Relaxed structures: GaAl3As4

One point defect at a time was put into GaAl3As4: Al vacancy (site 2 of 2); Ga-on-Al antisite (site 2 of 2); As vacancy. The perfect cell has 32 atoms. Its lattice was held, and the atoms relaxed.

A neutral Al vacancy (site 2 of 2) in GaAl3As4 (I-42m), 32-atom cell, relaxed in r2SCAN (VASP):
{"group": "I-4m2", "cell": {"a": 8.026, "c": 22.694}, "sites": [["Al", "2b", 0, 0, 0.5], ["Al", "2c", 0, 0.5, 0.25], ["Al", "2d", 0, 0.5, 0.75], ["Al", "16j", 0.246, 0.2495, 0.8765], ["As", "8i", 0, 0.2482, 0.4366], ["As", "8i", 0, 0.2497, 0.187], ["As", "8i", 0, 0.25, 0.9411], ["As", "8i", 0, 0.2511, 0.687], ["Ga", "4e", 0, 0, 0.2501], ["Ga", "4f", 0, 0.5, 0.0025]]}

A neutral Al vacancy (site 2 of 2) in GaAl3As4 (I-42m), 32-atom cell, relaxed in PBEsol (GPAW):
{"group": "I-4m2", "cell": {"a": 8.042, "c": 22.746}, "sites": [["Al", "2b", 0, 0, 0.5], ["Al", "2c", 0, 0.5, 0.25], ["Al", "2d", 0, 0.5, 0.75], ["Al", "16j", 0.2428, 0.2467, 0.8779], ["As", "8i", 0, 0.2337, 0.9452], ["As", "8i", 0, 0.2485, 0.1874], ["As", "8i", 0, 0.2498, 0.4369], ["As", "8i", 0, 0.2539, 0.6851], ["Ga", "4e", 0, 0, 0.2522], ["Ga", "4f", 0, 0.5, 0.0001]]}

A neutral Ga-on-Al antisite (site 2 of 2) in GaAl3As4 (I-42m), 32-atom cell, relaxed in r2SCAN (VASP):
{"group": "I-4m2", "cell": {"a": 8.026, "c": 22.694}, "sites": [["Al", "2b", 0, 0, 0.5], ["Al", "2c", 0, 0.5, 0.25], ["Al", "2d", 0, 0.5, 0.75], ["Al", "16j", 0.2498, 0.2502, 0.125], ["As", "8i", 0, 0.2498, 0.4374], ["As", "8i", 0, 0.2501, 0.9373], ["As", "8i", 0, 0.2503, 0.1874], ["As", "8i", 0, 0.2504, 0.6873], ["Ga", "2a", 0, 0, 0], ["Ga", "4e", 0, 0, 0.25], ["Ga", "4f", 0, 0.5, 0]]}

A neutral Ga-on-Al antisite (site 2 of 2) in GaAl3As4 (I-42m), 32-atom cell, relaxed in PBEsol (GPAW):
{"group": "I-4m2", "cell": {"a": 8.042, "c": 22.746}, "sites": [["Al", "2b", 0, 0, 0.5], ["Al", "2c", 0, 0.5, 0.25], ["Al", "2d", 0, 0.5, 0.75], ["Al", "16j", 0.2498, 0.2502, 0.375], ["As", "8i", 0, 0.2495, 0.4373], ["As", "8i", 0, 0.2501, 0.9372], ["As", "8i", 0, 0.2505, 0.1874], ["As", "8i", 0, 0.2506, 0.6873], ["Ga", "2a", 0, 0, 0], ["Ga", "4e", 0, 0, 0.25], ["Ga", "4f", 0, 0.5, 0]]}

A neutral As vacancy in GaAl3As4 (I-42m), 32-atom cell, spin-polarized, relaxed in r2SCAN (VASP):
31
Lattice="-5.6753 5.6753 0 5.6753 5.6753 0 -5.6753 0 -11.347" pbc="T T T"
Al -5.655 5.696 -11.31
Al -0.015 5.66 -11.342
Ga -2.873 8.478 -11.276
As -4.227 4.252 -9.902
As -1.432 7.027 -9.857
As -7.099 7.123 -9.902
As -4.324 9.919 -9.857
Al -5.673 2.828 -8.509
Al -8.522 5.677 -8.509
Al -2.803 5.578 -8.378
Al -5.772 8.548 -8.378
As -4.236 1.439 -7.107
As -7.095 4.256 -7.089
As -4.257 7.094 -7.059
Al -2.724 2.952 -5.877
Ga -0.078 5.597 -5.823
Ga -5.673 5.677 -5.651
Al -2.834 8.516 -5.644
As -1.425 1.495 -4.314
As -4.18 4.25 -4.314
As 1.384 4.271 -4.279
As -1.404 7.059 -4.279
Al 2.826 5.717 -2.895
Al 0.042 8.501 -2.895
Al -0.007 2.853 -2.825
Al -2.822 5.668 -2.825
As -1.405 9.945 -1.487
As -1.426 4.249 -1.353
As -4.266 7.084 -1.417
As 1.419 7.094 -1.42
Ga -2.826 8.525 -0.029

A neutral As vacancy in GaAl3As4 (I-42m), 32-atom cell, spin-polarized, relaxed in PBEsol (GPAW) (doubtful):
31
Lattice="-5.6866 5.6866 0 5.6866 5.6866 0 -5.6866 0 -11.3729" pbc="T T T"
Al -5.652 5.721 -11.316
Ga -2.884 8.489 -11.285
As -4.214 4.27 -9.905
As -1.423 7.036 -9.87
As -7.103 7.159 -9.905
As -4.337 9.95 -9.87
Al -5.67 2.836 -8.517
Al -8.537 5.703 -8.517
Al -2.776 5.584 -8.37
Al -5.79 8.597 -8.37
As -4.25 1.437 -7.103
As -7.111 4.262 -7.097
As -4.261 7.112 -7.063
Ga -0.154 5.532 -5.966
Al -2.72 2.967 -5.919
Ga -5.686 5.687 -5.646
Al -2.84 8.534 -5.629
As -1.436 1.513 -4.322
As -4.173 4.251 -4.322
As 1.35 4.293 -4.316
As -1.394 7.036 -4.316
Al 2.813 5.726 -2.925
Al 0.04 8.5 -2.925
Al -0.004 2.867 -2.826
Al -2.82 5.683 -2.826
As -1.41 9.963 -1.519
As -4.273 7.101 -1.416
As 1.422 7.109 -1.427
As -1.424 4.262 -1.328
Ga -2.822 8.552 -0.03
Al -0.021 11.353 -0.006
